Relaxed structures: MgSe

Hydrostatic pressure was applied to MgSe. The atoms and the lattice relaxed at each pressure.

MgSe (Fm-3m), at 1.5 GPa, relaxed in PBEsol (Quantum ESPRESSO):
{"group": "Fm-3m", "cell": {"a": 5.41}, "sites": [["Mg", "4a", 0, 0, 0], ["Se", "4b", 0, 0, 0.5]]}

MgSe (Fm-3m), at 1.5 GPa, relaxed in PW91 (VASP):
{"group": "Fm-3m", "cell": {"a": 5.462}, "sites": [["Mg", "4a", 0, 0, 0], ["Se", "4b", 0, 0, 0.5]]}

MgSe (Fm-3m), at 3 GPa, relaxed in PBEsol (Quantum ESPRESSO):
{"group": "Fm-3m", "cell": {"a": 5.373}, "sites": [["Mg", "4a", 0, 0, 0], ["Se", "4b", 0, 0, 0.5]]}

MgSe (Fm-3m), at 3 GPa, relaxed in PW91 (VASP):
{"group": "Fm-3m", "cell": {"a": 5.423}, "sites": [["Mg", "4a", 0, 0, 0], ["Se", "4b", 0, 0, 0.5]]}

MgSe (Fm-3m), at 4.5 GPa, relaxed in PBEsol (Quantum ESPRESSO):
{"group": "Fm-3m", "cell": {"a": 5.34}, "sites": [["Mg", "4a", 0, 0, 0], ["Se", "4b", 0, 0, 0.5]]}

MgSe (Fm-3m), at 4.5 GPa, relaxed in PW91 (VASP):
{"group": "Fm-3m", "cell": {"a": 5.388}, "sites": [["Mg", "4a", 0, 0, 0], ["Se", "4b", 0, 0, 0.5]]}

MgSe (Fm-3m), at 6 GPa, relaxed in PBEsol (Quantum ESPRESSO):
{"group": "Fm-3m", "cell": {"a": 5.309}, "sites": [["Mg", "4a", 0, 0, 0], ["Se", "4b", 0, 0, 0.5]]}

MgSe (Fm-3m), at 6 GPa, relaxed in PW91 (VASP):
{"group": "Fm-3m", "cell": {"a": 5.355}, "sites": [["Mg", "4a", 0, 0, 0], ["Se", "4b", 0, 0, 0.5]]}
